Relaxed structures: SiSe2

One point defect at a time was put into SiSe2: Se vacancy; Se interstitial. The perfect cell has 48 atoms. Its lattice was held, and the atoms relaxed.

A neutral Se vacancy in SiSe2 (Ibam), 48-atom cell, relaxed in PBE+D3(BJ):
47
Lattice="0 0 11.6765 11.7105 0 0 -5.8552 9.4815 5.8382" pbc="T T T"
Si 5.855 0.026 1.463
Se 10.43 1.218 2.773
Se 4.584 1.223 2.949
Se 1.62 3.513 2.922
Se 7.489 3.55 2.914
Si 0.059 0.067 4.284
Si -2.921 4.745 4.377
Si 2.912 4.721 4.378
Se 1.337 1.226 5.838
Se 7.214 1.177 5.838
Se -1.63 3.534 5.838
Se 4.259 3.572 5.838
Se 1.535 5.835 5.838
Se 7.485 5.941 5.838
Se 4.318 8.01 5.838
Se -1.345 8.351 5.838
Si 5.703 9.415 7.033
Si -2.921 4.745 7.299
Si 2.912 4.721 7.299
Si 0.059 0.067 7.392
Se -4.519 8.433 8.533
Se 4.584 1.223 8.727
Se 1.309 8.279 8.732
Se 1.62 3.513 8.755
Se 7.489 3.55 8.763
Se -1.61 5.946 8.75
Se 4.213 5.924 8.764
Se 10.43 1.218 8.904
Si 5.855 0.026 10.213
Si -2.901 4.74 10.212
Si 2.914 4.713 10.218
Si 0.037 9.479 10.219
Se 7.165 1.215 11.676
Se -1.592 3.541 11.676
Se 4.164 3.458 11.676
Se 1.639 5.944 11.676
Se 7.511 5.936 11.676
Se -1.271 8.281 11.676
Se 4.662 8.354 11.676
Si -2.901 4.74 13.141
Si 2.914 4.713 13.135
Si 0.037 9.479 13.134
Se -1.61 5.946 14.603
Se 4.213 5.924 14.589
Se 1.309 8.279 14.621
Se -4.519 8.433 14.82
Si 5.703 9.415 16.32

A neutral Se interstitial in SiSe2 (Ibam), 48-atom cell, relaxed in PBE+D3(BJ):
49
Lattice="0 0 11.6765 11.7105 0 0 -5.8552 9.4815 5.8382" pbc="T T T"
Si 6.015 0.104 1.32
Si 0.264 0.267 1.356
Se 1.61 3.519 2.642
Se 4.832 1.488 2.717
Se 10.507 1.151 2.903
Se 7.64 3.478 3.226
Si 2.879 4.697 4.141
Si 5.922 0.166 4.25
Si -2.806 4.724 4.67
Se 4.105 3.455 5.626
Se 1.555 5.92 5.56
Se 1.18 1.093 5.816
Se 7.181 1.318 5.78
Se -1.235 8.402 5.764
Se 4.808 8.333 5.954
Se 7.551 5.951 6.05
Se -1.551 3.552 6.191
Si 2.759 4.657 7.045
Si 5.826 0.091 7.166
Si -2.894 4.8 7.57
Se -3.69 8.979 8.169
Se 4.051 5.9 8.455
Se 1.486 3.481 8.552
Se 4.578 1.271 8.682
Se 1.34 8.348 8.685
Se 10.274 1.191 8.801
Se 7.463 3.674 9.044
Se -1.612 6.023 9.037
Se 6.679 7.511 9.432
Si 2.823 4.714 9.969
Si 5.921 0.04 10.082
Si 0.003 0.094 10.193
Si 5.644 9.321 10.339
Si -2.903 4.825 10.515
Se 1.258 1.569 11.424
Se 4.256 3.633 11.408
Se 7.344 1.183 11.478
Se 1.554 5.914 11.458
Se -1.352 8.488 11.476
Se 4.228 8.34 11.839
Se -1.572 3.569 11.899
Se 7.584 5.983 12.076
Si 2.919 4.755 12.901
Si 5.715 9.478 13.173
Si -2.81 4.714 13.447
Se 4.223 5.903 14.402
Se 1.25 8.275 14.4
Se -4.596 8.331 14.585
Se -1.505 5.926 14.893
